Relaxed structures: HfS2

Sheets with different numbers of (0001) layers were taken from layered HfS2, stacked as in the bulk. Each sheet stands free in vacuum, and its atoms and in-plane lattice relaxed.

A sheet of HfS2 (P-3m1), 1 layer, relaxed in rev-vdW-DF2 (VASP):
3
Lattice="3.6175 0 0 -1.8087 3.1328 0 0 0 15.907" pbc="T T F"
S 1.809 1.044 6.503
Hf 0 0 7.954
S 0 2.089 9.404

A sheet of HfS2 (P-3m1), 2 layers, relaxed in rev-vdW-DF2 (VASP):
6
Lattice="3.6153 0 0 -1.8077 3.131 0 0 0 21.7318" pbc="T T F"
S 1.808 1.044 6.492
Hf 0 0 7.944
S 0 2.087 9.396
S 1.808 1.044 12.335
Hf 0 0 13.788
S 0 2.087 15.24

A sheet of HfS2 (P-3m1), 3 layers, relaxed in rev-vdW-DF2 (VASP):
9
Lattice="3.6147 0 0 -1.8073 3.1304 0 0 0 27.5566" pbc="T T F"
S 1.807 1.043 6.484
Hf 0 0 7.935
S 0 2.087 9.389
S 1.807 1.043 12.325
Hf 0 0 13.778
S 0 2.087 15.231
S 1.807 1.043 18.168
Hf 0 0 19.621
S 0 2.087 21.073
